Relaxed structures: Ag2HgSiS2Se2

In Ag2HgSiS2Se2, one Se atom in 8 was replaced by As, Sb or Te. All runs used one cell of 32 atoms, in which the atoms and the lattice relaxed.

As substituting for Se in Ag2HgSiS2Se2 (C2), 1 in 8, relaxed in r2SCAN:
32
Lattice="2.5256 5.7311 -5.1871 -2.4841 5.6443 5.1115 12.9902 0.047 0.0547" pbc="T T T"
Ag 5.004 5.592 -3.599
S 9.37 4.22 -3.252
S 2.942 7.01 -3.248
Si 7.729 3.007 -2.565
Si 1.292 5.826 -2.618
S 6.069 4.137 -1.886
S 12.557 6.957 -1.922
Ag 4.059 2.677 -1.482
Ag 10.412 5.584 -1.476
Ag 4.036 8.402 -1.46
Se 8.599 1.728 -0.855
Se 2.098 4.49 -0.921
Se 2.083 10.21 -0.938
As 8.742 7.427 -0.824
Hg 6.476 0.348 -0.151
Hg 0.047 3.056 -0.068
Hg 6.711 6.124 -0.079
Hg 13.031 8.776 -0.072
Se 10.988 10.199 0.841
Se 4.438 1.61 0.933
Se 10.953 4.463 0.906
Se 4.473 7.274 0.885
Ag 2.491 5.558 1.507
Ag 8.954 8.55 1.495
Ag 8.941 2.788 1.637
S 6.877 4.173 1.867
S 0.421 6.947 1.878
Si 5.296 2.97 2.609
Si 11.753 5.833 2.578
S 3.558 4.081 3.223
S 10.053 6.977 3.181
Ag 8.015 5.532 3.614

As substituting for Se in Ag2HgSiS2Se2 (C2), 1 in 8, relaxed in PBEsol:
32
Lattice="2.5121 5.6902 -5.1543 -2.4714 5.607 5.0823 12.7773 0.0461 -0.0161" pbc="T T T"
Ag 4.955 5.571 -3.626
S 9.262 4.207 -3.276
S 2.953 6.972 -3.214
Si 7.615 2.989 -2.591
Si 1.287 5.784 -2.6
S 12.324 6.921 -1.993
S 5.944 4.125 -1.916
Ag 3.992 2.678 -1.471
Ag 10.271 5.533 -1.509
Ag 3.978 8.37 -1.455
Se 8.468 1.708 -0.863
Se 2.077 4.445 -0.893
Se 2.064 10.119 -0.91
As 8.646 7.371 -0.826
Hg 6.364 0.296 -0.179
Hg 0.047 2.997 -0.054
Hg 6.609 6.051 -0.141
Hg 12.803 8.679 -0.14
Se 10.782 10.122 0.75
Se 10.754 4.417 0.823
Se 4.388 7.211 0.825
Se 4.348 1.594 0.875
Ag 2.448 5.546 1.462
Ag 8.814 8.504 1.459
Ag 8.782 2.786 1.555
S 6.777 4.17 1.81
S 0.433 6.92 1.872
Si 11.547 5.793 2.498
Si 5.205 2.94 2.57
S 9.834 6.932 3.108
S 3.449 4.065 3.151
Ag 7.834 5.517 3.554

Sb substituting for Se in Ag2HgSiS2Se2 (C2), 1 in 8, spin-polarized, relaxed in r2SCAN:
32
Lattice="2.531 5.7932 -5.2529 -2.4806 5.6446 5.1135 12.9952 0.0572 0.0547" pbc="T T T"
Ag 5.015 5.64 -3.662
S 9.336 4.283 -3.333
S 2.969 7.081 -3.299
Si 1.327 5.894 -2.67
Si 7.715 3.048 -2.623
S 12.573 7.015 -1.989
S 6.044 4.165 -1.947
Ag 4.045 2.682 -1.534
Ag 10.568 5.442 -1.534
Ag 4.065 8.466 -1.493
Se 2.117 4.55 -0.966
Se 2.092 10.281 -1.015
Se 8.593 1.772 -0.904
Sb 8.86 7.465 -0.788
Hg 6.45 0.411 -0.224
Hg 13.031 8.856 -0.169
Hg 0.106 3.085 -0.078
Hg 6.694 6.079 -0.07
Se 4.458 7.316 0.836
Se 11.007 10.264 0.81
Se 4.408 1.632 0.891
Se 10.975 4.445 0.914
Ag 2.456 5.632 1.478
Ag 8.942 2.779 1.617
Ag 8.996 8.689 1.688
S 6.881 4.191 1.84
S 0.371 6.992 1.829
Si 5.267 3.012 2.554
Si 11.755 5.856 2.57
S 3.531 4.127 3.172
S 10.048 6.967 3.226
Ag 7.988 5.516 3.643

Sb substituting for Se in Ag2HgSiS2Se2 (C2), 1 in 8, spin-polarized, relaxed in PBEsol:
32
Lattice="2.5188 5.7465 -5.2173 -2.4681 5.6063 5.0871 12.7729 0.057 -0.0221" pbc="T T T"
Ag 4.949 5.612 -3.683
S 9.213 4.276 -3.37
S 2.974 7.051 -3.271
Si 1.323 5.852 -2.654
Si 7.6 3.024 -2.649
S 12.329 6.968 -2.056
S 5.914 4.146 -1.98
Ag 10.414 5.386 -1.576
Ag 3.988 2.665 -1.503
Ag 4.006 8.431 -1.488
Se 2.065 10.178 -0.98
Se 8.471 1.757 -0.917
Se 2.104 4.498 -0.947
Sb 8.757 7.406 -0.787
Hg 6.344 0.377 -0.265
Hg 12.791 8.746 -0.225
Hg 0.102 3.039 -0.07
Hg 6.581 6.003 -0.14
Se 10.788 10.181 0.72
Se 10.761 4.402 0.827
Se 4.371 7.247 0.776
Se 4.317 1.603 0.85
Ag 2.409 5.602 1.421
Ag 8.779 2.769 1.54
Ag 8.84 8.649 1.653
S 6.782 4.184 1.785
S 0.39 6.959 1.833
Si 5.175 2.989 2.517
Si 11.539 5.814 2.488
S 3.419 4.113 3.105
S 9.821 6.926 3.148
Ag 7.815 5.494 3.58

Te substituting for Se in Ag2HgSiS2Se2 (C2), 1 in 8, relaxed in r2SCAN:
32
Lattice="2.501 5.7385 -5.2026 -2.4956 5.6948 5.1569 13.0212 0.0061 0.0861" pbc="T T T"
Ag 4.996 5.585 -3.665
S 9.373 4.158 -3.272
S 2.958 7.03 -3.246
Si 7.719 3.012 -2.577
Si 1.284 5.878 -2.619
S 6.053 4.154 -1.915
S 12.598 6.995 -1.899
Ag 4.02 2.71 -1.537
Ag 10.647 5.403 -1.511
Ag 4.052 8.448 -1.482
Se 8.565 1.694 -0.87
Se 2.081 4.526 -0.926
Se 2.073 10.235 -0.934
Te 8.729 7.379 -0.799
Hg 6.498 0.295 0.002
Hg 0.052 3.101 -0.001
Hg 6.521 6 0.047
Hg 13.02 8.824 0.002
Se 4.416 1.668 0.896
Se 4.403 7.351 0.906
Se 10.983 10.243 0.936
Se 10.974 4.467 0.979
Ag 2.427 5.587 1.503
Ag 8.989 2.725 1.583
Ag 9.041 8.556 1.748
S 6.929 4.168 1.92
S 0.382 7.003 1.896
Si 5.238 3.045 2.554
Si 11.766 5.836 2.662
S 3.558 4.169 3.228
S 10.085 6.95 3.357
Ag 7.99 5.552 3.72

Te substituting for Se in Ag2HgSiS2Se2 (C2), 1 in 8, relaxed in PBEsol:
32
Lattice="2.4914 5.7023 -5.1763 -2.4861 5.6578 5.1297 12.7972 0.0058 0.0015" pbc="T T T"
Ag 4.937 5.573 -3.697
S 9.271 4.144 -3.297
S 2.965 7.005 -3.226
Si 7.608 2.989 -2.604
Si 1.281 5.844 -2.609
S 5.926 4.143 -1.963
S 12.357 6.963 -1.982
Ag 3.956 2.712 -1.523
Ag 10.472 5.385 -1.547
Ag 3.99 8.411 -1.474
Se 8.438 1.676 -0.884
Se 2.065 4.485 -0.909
Se 2.053 10.15 -0.915
Te 8.602 7.327 -0.826
Hg 12.788 8.728 -0.081
Hg 6.388 0.249 -0.043
Hg 0.049 3.052 0
Hg 6.409 5.912 -0.019
Se 4.323 1.643 0.834
Se 4.316 7.286 0.844
Se 10.769 10.164 0.832
Se 10.762 4.428 0.876
Ag 2.379 5.569 1.449
Ag 8.825 2.728 1.504
Ag 8.89 8.504 1.663
S 6.831 4.159 1.875
S 0.397 6.976 1.892
Si 5.131 3.025 2.501
Si 11.547 5.799 2.566
S 3.436 4.157 3.162
S 9.856 6.915 3.264
Ag 7.816 5.535 3.66
